Relaxed structures: MgZn6S7

One point defect at a time was put into MgZn6S7: Zn vacancy (site 3 of 6); Zn vacancy (site 4 of 6). The perfect cell has 42 atoms. Its lattice was held, and the atoms relaxed.

A neutral Zn vacancy (site 3 of 6) in MgZn6S7 (R3m), 42-atom cell, spin-polarized, relaxed in r2SCAN:
41
Lattice="5.7509 -3.3203 0 0 6.6405 0 1.917 1.1068 21.9976" pbc="T T T"
Mg 0 0 0.007
Mg 3.834 0 0.004
Mg 1.917 3.321 0.007
S 3.835 0.001 2.464
S 1.917 3.321 2.465
S 5.752 3.32 2.465
Zn 1.918 1.107 3.259
Zn 5.751 1.107 3.267
Zn 3.835 4.428 3.259
S 1.918 1.107 5.587
S 5.751 1.107 5.592
S 3.835 4.427 5.587
Zn 5.751 -1.107 6.409
Zn 3.834 2.214 6.409
Zn 1.918 5.535 6.409
S 5.751 -1.116 8.704
S 3.826 2.218 8.704
S 1.925 5.539 8.704
Zn 1.917 1.107 9.429
Zn 3.834 4.427 9.429
S 5.75 1.106 11.738
S 1.916 1.106 11.782
S 3.833 4.426 11.782
Zn 5.75 -1.063 12.507
Zn 3.871 2.191 12.507
Zn 1.878 5.511 12.506
S 5.75 -1.105 14.875
S 3.835 2.212 14.875
S 1.914 5.532 14.875
Zn 1.917 1.106 15.633
Zn 5.75 1.107 15.641
Zn 3.833 4.427 15.633
S 1.917 1.107 17.977
S 5.751 1.107 17.984
S 3.834 4.427 17.977
Zn 3.833 -0.001 18.757
Zn 1.917 3.32 18.757
Zn 5.751 3.321 18.757
S 3.834 0 21.092
S 1.918 3.32 21.092
S 5.751 3.321 21.092

A neutral Zn vacancy (site 3 of 6) in MgZn6S7 (R3m), 42-atom cell, spin-polarized, relaxed in PBEsol (doubtful):
41
Lattice="5.7167 -3.3006 0 0 6.6011 0 1.9056 1.1002 21.8899" pbc="T T T"
Mg 3.811 0 0.015
Mg 1.906 3.301 0.019
Mg 5.717 3.301 0.019
S 3.812 0 2.476
S 1.907 3.301 2.479
S 5.718 3.301 2.479
Zn 1.907 1.1 3.274
Zn 5.717 1.1 3.277
Zn 3.812 4.402 3.274
S 1.906 1.101 5.591
S 5.717 1.1 5.588
S 3.812 4.401 5.591
Zn 5.717 -1.099 6.408
Zn 3.813 2.2 6.408
Zn 1.905 5.501 6.408
S 5.716 -1.074 8.695
S 3.834 2.187 8.695
S 1.882 5.488 8.695
Zn 1.905 1.1 9.365
Zn 3.811 4.4 9.365
S 5.716 1.1 11.631
S 1.905 1.1 11.718
S 3.81 4.4 11.718
Zn 5.716 -1.049 12.421
Zn 3.855 2.174 12.421
Zn 1.861 5.475 12.421
S 5.716 -1.095 14.781
S 3.815 2.198 14.781
S 1.901 5.498 14.781
Zn 1.905 1.1 15.532
Zn 5.716 1.1 15.548
Zn 3.811 4.401 15.532
S 1.905 1.1 17.866
S 5.717 1.1 17.878
S 3.811 4.401 17.866
Zn 3.809 -0.001 18.647
Zn 1.907 3.3 18.647
Zn 5.717 3.302 18.647
S 3.81 -0.001 20.969
S 1.907 3.3 20.969
S 5.717 3.302 20.969

A neutral Zn vacancy (site 4 of 6) in MgZn6S7 (R3m), 42-atom cell, spin-polarized, relaxed in r2SCAN:
41
Lattice="5.7509 -3.3203 0 0 6.6405 0 1.917 1.1068 21.9976" pbc="T T T"
S 3.835 0.001 2.452
S 1.918 3.321 2.452
S 5.752 3.321 2.452
Zn 1.918 1.107 3.244
Zn 5.752 1.107 3.244
Zn 3.835 4.428 3.244
S 1.918 1.108 5.577
S 5.752 1.107 5.577
S 3.835 4.428 5.576
Zn 5.752 -1.106 6.364
Zn 3.835 2.214 6.359
Zn 1.918 5.534 6.359
S 5.752 -1.106 8.697
S 3.835 2.215 8.695
S 1.919 5.534 8.695
Zn 1.916 1.109 9.51
Zn 5.752 1.105 9.51
Zn 3.838 4.43 9.51
S 1.943 1.092 11.809
S 5.751 1.136 11.809
S 3.807 4.412 11.81
Zn 3.834 2.212 12.547
Zn 1.916 5.534 12.547
S 5.749 -1.108 14.881
S 3.832 2.213 14.895
S 1.915 5.533 14.895
Zn 1.896 1.117 15.612
Zn 5.749 1.084 15.612
Zn 3.851 4.437 15.613
S 1.913 1.107 17.97
S 5.75 1.103 17.97
S 3.835 4.428 17.971
Zn 3.834 -0.002 18.741
Zn 1.914 3.319 18.742
Zn 5.75 3.321 18.741
S 3.833 0 21.08
S 1.917 3.32 21.08
S 5.75 3.319 21.08
Mg 1.916 1.107 21.989
Mg 5.75 1.106 21.989
Mg 3.834 4.427 21.989

A neutral Zn vacancy (site 4 of 6) in MgZn6S7 (R3m), 42-atom cell, spin-polarized, relaxed in PBEsol (doubtful):
41
Lattice="5.7167 -3.3006 0 0 6.6011 0 1.9056 1.1002 21.8899" pbc="T T T"
S 3.812 0 2.458
S 1.906 3.301 2.458
S 5.717 3.301 2.458
Zn 1.907 1.1 3.246
Zn 5.718 1.101 3.246
Zn 3.812 4.401 3.246
S 1.906 1.1 5.569
S 5.717 1.1 5.569
S 3.812 4.401 5.569
Zn 5.717 -1.1 6.356
Zn 3.811 2.201 6.352
Zn 1.906 5.501 6.352
S 5.718 -1.1 8.674
S 3.812 2.201 8.676
S 1.906 5.501 8.676
Zn 1.906 1.101 9.497
Zn 5.717 1.1 9.497
Zn 3.813 4.402 9.496
S 1.882 1.113 11.781
S 5.716 1.074 11.781
S 3.833 4.413 11.781
Zn 3.81 2.2 12.457
Zn 1.905 5.501 12.457
S 5.716 -1.101 14.716
S 3.81 2.2 14.806
S 1.905 5.5 14.806
Zn 5.716 1.048 15.509
Zn 1.86 1.125 15.509
Zn 3.855 4.426 15.509
S 1.904 1.101 17.858
S 5.716 1.098 17.858
S 3.812 4.401 17.859
Zn 3.812 -0.001 18.623
Zn 1.903 3.299 18.623
Zn 5.716 3.302 18.623
S 3.811 0.001 20.952
S 1.907 3.301 20.952
S 5.717 3.3 20.952
Mg 1.906 1.101 21.882
Mg 5.717 1.1 21.882
Mg 3.812 4.401 21.882
